Relaxed structures: In2AlP3

Films of In2AlP3 with (11-20) faces were cut to different thicknesses. Each has the bulk's composition, and bare surfaces. Indices refer to the conventional cell of the ordered crystal (P3m1). On the cubic axes of the simpler crystal in which Al and In aren't told apart, (11-20) is of the type {110}. The in-plane lattice was held at the bulk's, and all atoms relaxed.

The (11-20) surface of In2AlP3 (P3m1), 4.1 Å film, relaxed in PBEsol:
12
Lattice="9.9493 0 0 0 7.0293 0 0 0 15.0363" pbc="T T F"
P 9.713 3.639 6.22
P 3.168 6.056 6.19
P 6.633 1.387 6.442
Al 7.637 3.346 7.235
In 0.886 5.67 7.177
In 4.298 0.989 7.273
In 4.298 4.504 7.763
Al 7.637 6.861 7.802
In 0.886 2.156 7.859
P 6.633 4.902 8.594
P 9.713 0.124 8.816
P 3.168 2.542 8.846

The (11-20) surface of In2AlP3 (P3m1), 6.1 Å film, relaxed in PBEsol:
18
Lattice="9.9493 0 0 0 7.0293 0 0 0 17.0727" pbc="T T F"
P 9.793 3.467 6.226
P 3.348 5.818 6.209
P 6.776 1.221 6.443
In 4.304 1.016 6.834
In 0.901 5.672 6.78
Al 7.602 3.345 6.982
P 9.748 0.115 8.536
Al 7.366 0.206 8.536
In 0.581 2.536 8.536
P 3.147 2.519 8.536
In 4.061 4.9 8.536
P 6.654 4.883 8.536
Al 7.602 3.345 10.091
In 4.304 1.016 10.238
In 0.901 5.672 10.292
P 6.776 1.221 10.629
P 9.793 3.467 10.847
P 3.348 5.818 10.864

The (11-20) surface of In2AlP3 (P3m1), 8.1 Å film, relaxed in PBEsol:
24
Lattice="9.9493 0 0 0 7.0293 0 0 0 19.109" pbc="T T F"
P 9.786 3.474 6.197
P 3.326 5.83 6.16
P 6.787 1.217 6.484
In 0.918 5.629 6.891
In 4.339 0.949 6.958
Al 7.652 3.304 7.111
In 0.683 2.443 8.371
In 4.118 4.811 8.366
Al 7.4 0.128 8.487
P 9.766 0.076 8.595
P 3.215 2.456 8.603
P 6.681 4.831 8.614
P 6.681 1.316 10.495
P 9.766 3.591 10.514
P 3.215 5.971 10.506
Al 7.4 3.642 10.622
In 4.118 1.296 10.743
In 0.683 5.957 10.739
Al 7.652 6.819 11.998
In 0.918 2.114 12.218
In 4.339 4.463 12.151
P 6.787 4.731 12.625
P 3.326 2.315 12.949
P 9.786 6.989 12.912
